Relaxed structures: YScTe4

The Y and Sc atoms of YScTe4 were arranged in different patterns on the sites that they share. All patterns used one cell of 12 atoms with 4 of these sites, and the atoms and the lattice relaxed.

YScTe4 (C2/c), relaxed in PBEsol (GPAW):
{"group": "C2/c", "cell": {"a": 7.169, "b": 13.815, "c": 7.156, "beta": 111.87}, "sites": [["Sc", "4e", 0, 0.3837, 0.25], ["Te", "8f", 0.1261, 0.2476, 0.6262], ["Te", "8f", 0.2338, 0.4584, 0.9929], ["Y", "4e", 0, 0.1128, 0.25]]}

YScTe4 (C2/m), relaxed in PBEsol (GPAW):
{"group": "C2/m", "cell": {"a": 7.11, "b": 13.823, "c": 7.211, "beta": 111.9}, "sites": [["Sc", "4g", 0, 0.3656, 0], ["Te", "4i", 0.1141, 0.5, 0.3653], ["Te", "4i", 0.1297, 0, 0.8786], ["Te", "8j", 0.2426, 0.2087, 0.2361], ["Y", "4h", 0, 0.136, 0.5]]}

YScTe4 (C2), relaxed in r2SCAN (VASP):
{"group": "C2", "cell": {"a": 7.256, "b": 14.216, "c": 4.127, "beta": 124.34}, "sites": [["Sc", "2a", 0, 0.3641, 0], ["Te", "2b", 0, 0.2197, 0.5], ["Te", "2b", 0, 0.7937, 0.5], ["Te", "4c", 0.2482, 0.4972, 0.7444], ["Y", "2a", 0, 0.6378, 0]]}

YScTe4 (C2), relaxed in PBEsol (GPAW):
{"group": "C2", "cell": {"a": 7.14, "b": 13.874, "c": 3.999, "beta": 123.79}, "sites": [["Sc", "2a", 0, 0.3668, 0], ["Te", "2b", 0, 0.2164, 0.5], ["Te", "2b", 0, 0.7975, 0.5], ["Te", "4c", 0.2499, 0.9965, 0.2532], ["Y", "2a", 0, 0.6361, 0]]}
